Crystal record: Sc4Li4Te7Se (R3m)

This crystal was built from ScInTe2 (R3m) by replacing 12.5% of the Te by Se in an ordered pattern, then replacing In by Li.

Structure relaxed by PBEsol in the program VASP. Also run on that structure: G0W0@r2SCAN (VASP) and the hybrid r2SCANh (VASP). Relaxed separately: the machine-learned potential PET-OMAD-S.

Computing times, on virtual CPUs of a shared Intel Xeon server
Method | k-points | One run
PBEsol (VASP) | 4×4×4 | 3.8 min on 2 CPUs
r2SCANh (VASP) | 2×2×2 | 7.7 min on 8 CPUs
HSE06 (VASP) | 2×2×2 | 4.4 min on 8 CPUs
G0W0@r2SCAN (VASP) | 2×2×2 | 28 min on 16 CPUs
evGW0@PBEsol (VASP) | 2×2×2 | 29 min on 16 CPUs
PET-OMAD-S | n/a | under 1 s on 1 CPU
One run is the wall time to compute the 16-atom cell from scratch, at fixed geometry with those k-points, plus any analysis of its bands, orbitals and charges, which differs between methods.

A machine-learned potential finds that this structure, once disturbed, distorts and gains at least 48 meV per atom. The G0W0@r2SCAN gap is rough, as its basis and k-mesh aren't fully converged. Spin-orbit coupling is left out of the properties listed below, though the crystal holds Te. r2SCANh is a global hybrid on r2SCAN.

Trigonal, R3m (No. 160, hexagonal axes), with a = 8.083 Å, c = 21.499 Å
Sc 3a (0, 0, 0.9984), 9b (0.1718, 0.3437, 0.3313)
Li 9b (0.1755, 0.3510, 0.1680), 3a (0, 0, 0.8309)
Se 3a (0, 0, 0.5953)
Te 9b (0.3322, 0.1661, 0.2528), 9b (0.3313, 0.1656, 0.0779), 3a (0, 0, 0.4108)

Method | Band gap (eV) | Formation energy (eV/atom) | Volume per atom (Å³)
PBEsol | 0.26 | −1.191 | 25.34
G0W0@r2SCAN | 1.47 | n/a | n/a
PET-OMAD-S | n/a | −1.201 | 25.32
r2SCANh | 1.14 | n/a | n/a

The self-consistent evGW0@PBEsol in the program VASP gives a band gap of 1.54 eV.

At 0 K, PET-OMAD-S finds it unstable against strain.